Relaxed structures: ZrAg5

In ZrAg5, every Zr atom was replaced by Sc, Ti or Hf. Each began in the structure of ZrAg5, and the atoms and the lattice relaxed within its symmetry.

ZrAg5 (P4/mmm), relaxed in vdW-DF2 (VASP):
{"group": "P4/mmm", "cell": {"a": 3.104, "c": 12.848}, "sites": [["Ag", "1d", 0.5, 0.5, 0.5], ["Ag", "2g", 0, 0, 0.3379], ["Ag", "2h", 0.5, 0.5, 0.1722], ["Zr", "1a", 0, 0, 0]]}

ScAg5 (P4/mmm), relaxed in PBEsol (our DFT code):
{"group": "P4/mmm", "cell": {"a": 3.408, "c": 9.046}, "sites": [["Ag", "1d", 0.5, 0.5, 0.5], ["Ag", "2g", 0, 0, 0.3373], ["Ag", "2h", 0.5, 0.5, 0.174], ["Sc", "1a", 0, 0, 0]]}

ScAg5 (P4/mmm), relaxed in vdW-DF2 (VASP):
{"group": "P4/mmm", "cell": {"a": 3.584, "c": 9.6}, "sites": [["Ag", "1d", 0.5, 0.5, 0.5], ["Ag", "2g", 0, 0, 0.3342], ["Ag", "2h", 0.5, 0.5, 0.1668], ["Sc", "1a", 0, 0, 0]]}

TiAg5 (P4/mmm), relaxed in vdW-DF2 (VASP):
{"group": "P4/mmm", "cell": {"a": 3.009, "c": 12.956}, "sites": [["Ag", "1d", 0.5, 0.5, 0.5], ["Ag", "2g", 0, 0, 0.3317], ["Ag", "2h", 0.5, 0.5, 0.1594], ["Ti", "1a", 0, 0, 0]]}

HfAg5 (P4/mmm), relaxed in vdW-DF2 (VASP):
{"group": "P4/mmm", "cell": {"a": 3.104, "c": 12.753}, "sites": [["Ag", "1d", 0.5, 0.5, 0.5], ["Ag", "2g", 0, 0, 0.3366], ["Ag", "2h", 0.5, 0.5, 0.1691], ["Hf", "1a", 0, 0, 0]]}

TiAg5 (P4/mmm), held on the lattice of ZrAg5, spin-polarized, relaxed in r2SCAN (our DFT code):
{"group": "P4/mmm", "cell": {"a": 2.964, "c": 12.341}, "sites": [["Ag", "1d", 0.5, 0.5, 0.5], ["Ag", "2g", 0, 0, 0.334], ["Ag", "2h", 0.5, 0.5, 0.1654], ["Ti", "1a", 0, 0, 0]]}

TiAg5 (P4/mmm), held on the lattice of ZrAg5, spin-polarized, relaxed in PBEsol (our DFT code):
{"group": "P4/mmm", "cell": {"a": 2.926, "c": 12.203}, "sites": [["Ag", "1d", 0.5, 0.5, 0.5], ["Ag", "2g", 0, 0, 0.3336], ["Ag", "2h", 0.5, 0.5, 0.1647], ["Ti", "1a", 0, 0, 0]]}

TiAg5 (P4/mmm), held on the lattice of ZrAg5, spin-polarized, relaxed in vdW-DF2 (VASP):
{"group": "P4/mmm", "cell": {"a": 3.105, "c": 12.847}, "sites": [["Ag", "1d", 0.5, 0.5, 0.5], ["Ag", "2g", 0, 0, 0.3308], ["Ag", "2h", 0.5, 0.5, 0.1571], ["Ti", "1a", 0, 0, 0]]}
